Crystal record: Li2Co12As7 (P-6)

The starting structure is that of Li2Co12P7 (P-6), with P replaced by As.

VASP relaxed the atoms and the lattice in PBE, with PBE PAW potentials (Li_sv, Co, As), a 520 eV cutoff, Gaussian smearing of 0.1 eV and 3×3×7 k-points along the computed cell's own vectors. The spins are collinear and spin–orbit coupling is left out, so no moment has an orbital part. An atom's moment is the part within a sphere round it, so the atoms' moments needn't add up to the cell's.

Computing times, on virtual CPUs of a shared Intel Xeon server
Method | k-points | Work | Runs | Total CPU time
PBE (VASP) | 3×3×7 | 1 cell of 21 atoms, relaxed | 4 | 1.7 h
A total includes any relaxation, mostly from another method's geometry, and further runs for band edges, spin states, other properties or references, whose cells and meshes can differ.

The PBE formation energy is against the pure elements, each relaxed by the same method, and has no fitted corrections. In a test on known compounds, such values lay typically 0.05 eV per atom from measured enthalpies, and over 0.18 in one case of ten. It doesn't show whether the crystal is stable against other compounds.

The crystal is hexagonal, P-6 (No. 174), with a = 9.290 Å, c = 3.590 Å. These and the sites are of the conventional cell, and the computed one has 21 atoms.

Element | Site | Position | Spin moment in PBE (μB)
Li | 1a | 0, 0, 0 | 0.00
Li | 1d | 1/3, 2/3, 1/2 | 0.00
Co | 3j | 0.1026, 0.3879, 0 | 0.06
Co | 3j | 0.3906, 0.2159, 0 | 0.11
Co | 3k | 0.2326, 0.2834, 1/2 | 0.04
Co | 3k | 0.5321, 0.0997, 1/2 | 0.41
As | 3j | 0.0814, 0.6214, 0 | −0.01
As | 3k | 0.2513, 0.0423, 1/2 | −0.01
As | 1e | 2/3, 1/3, 0 | −0.02

Net spin moment of the 21-atom cell: PBE gives 1.71 μB
Formation energy: PBE gives −0.296 eV/atom
Volume: PBE gives 12.78 Å³ per atom

In PBE the state given has parallel spins, and no gap or one of under 0.1 eV. Its spins started with sizes of 2.5 μB on Co. The crystal was first relaxed from a start with parallel spins, and one other pattern of signs was then tried at that geometry. That ended with much the same moments as the first. An order that wasn't tried may lie lower. The relaxation kept the symmetry of the atoms and their starting spins. Any distortions of under 0.02 Å were then averaged out.